CoPtSi2Ge2 (R-3m)

CoPtSi2Ge2 was built from CoNiSi4 (R-3m; itself made from NiSi2 by substitution) by making a 2 + 2 superlattice of Si and Ge (0001) planes ({111} on the underlying cubic axes), then replacing Ni by Pt.

Method
PBEsol: plane-wave DFT (VASP), gave the structure
PET-OMat-S: machine-learned potential, relaxed for itself

Computing times, on virtual CPUs of a shared server
Method | k-points | One run
PBEsol (VASP) | 9×9×9 | 2.9 min on 1 CPU
revTPSS (VASP) | 9×9×9 | 6.3 min on 2 CPUs
PET-OMat-S | n/a | under 1 s on 1 CPU
One run is the wall time to compute the 6-atom cell from scratch, at fixed geometry with those k-points, plus any analysis of its bands, orbitals and charges, which differs between methods.

The density of states is a broadened average over interpolated bands, and can be 20% or more from the value at the Fermi level itself. The properties listed below are for a state with no moment on Co.

Structure
The crystal is trigonal (R-3m). Its primitive cell in fractional coordinates:
a, b, c = 3.921, 3.921, 7.181 Å; α, β, γ = 74.16°, 105.84°, 120°
Ge 0.6135 0.3865 0.8404
Ge 0.3865 0.6135 0.1596
Si 0.8678 0.1322 0.6034
Si 0.1322 0.8678 0.3966
Co 0.5 0.5 0.5
Pt 0 0 0

Properties
Property | PBEsol | PET-OMat-S
Formation energy (eV/atom) | −0.396 | −0.318
Volume per atom (Å³) | 15.12 | 15.66
Bulk modulus (GPa) | n/a | 128
Density of states at E_F (states/eV per atom) | 0.23 | n/a

It has no band gap in PBEsol.

Stability
At 0 K, PET-OMat-S finds no imaginary vibration in a supercell of 24 atoms.